Crystal record: Hf6GaBi2 (P-62m)

The starting structure is a calculated one from the Open Quantum Materials Database.

We optimised the atoms and lattice with plane-wave r2SCAN in our DFT code, keeping the symmetry. For comparison we relaxed it with PBEsol (our DFT code) and the machine-learned potential SevenNet-l3i5.

Computing times, on virtual CPUs of a shared AMD EPYC server
Method | k-points | One run
r2SCAN (our DFT code) | 5×5×8 | 2 min on 1 CPU
r2SCAN (VASP) | 5×5×8 | not given
PBEsol (our DFT code) | 5×5×8 | 71 s on 1 CPU
r2SCAN+SOC (our DFT code) | 5×5×8 | 3.1 min on 2 CPUs
TASK (VASP) | 5×5×8 | not given
HSE06 (our DFT code) | 5×5×8 | 1.9 min on 8 CPUs
HSE12s (our DFT code) | 5×5×8 | 2.5 min on 8 CPUs
SevenNet-l3i5 | n/a | under 1 s on 1 CPU
One run is the wall time to compute the 9-atom cell from scratch, at fixed geometry with those k-points, plus any analysis of its bands, orbitals and charges, which differs between methods.

The density of states is a broadened average over interpolated bands, and can be 20% or more from the value at the Fermi level itself.

The crystal is hexagonal (P-62m). Its primitive cell in extended XYZ format, in Å:
9
Lattice="7.5939 0 0 -3.7969 6.5765 0 0 0 3.954" pbc="T T T"
Ga 0 0 0
Hf -2.314 4.008 0
Hf 4.629 0 0
Hf 1.483 2.568 0
Hf -0.9 1.559 1.977
Hf 1.801 0 1.977
Hf 2.897 5.017 1.977
Bi 3.797 2.192 1.977
Bi 0 4.384 1.977

Property | r2SCAN | PBEsol | SevenNet-l3i5
Formation energy (eV/atom) | −0.334 | −0.318 | −0.248
Volume per atom (Å³) | 21.94 | 21.43 | 22.37
Bulk modulus (GPa) | n/a | 117 | 96
Density of states at E_F (states/eV per atom) | 0.31 | 0.35 | n/a
Shear modulus (GPa) | n/a | 54 | 30
Debye temperature from elasticity (K) | n/a | 240 | 182
Highest phonon at Γ (cm⁻¹) | n/a | 274 | 242

It has no band gap in r2SCAN, and the states at the Fermi level are mainly Hf d. It has none in HSE06 or HSE12s either.

At 0 K, PBEsol finds no imaginary vibration at the zone centre.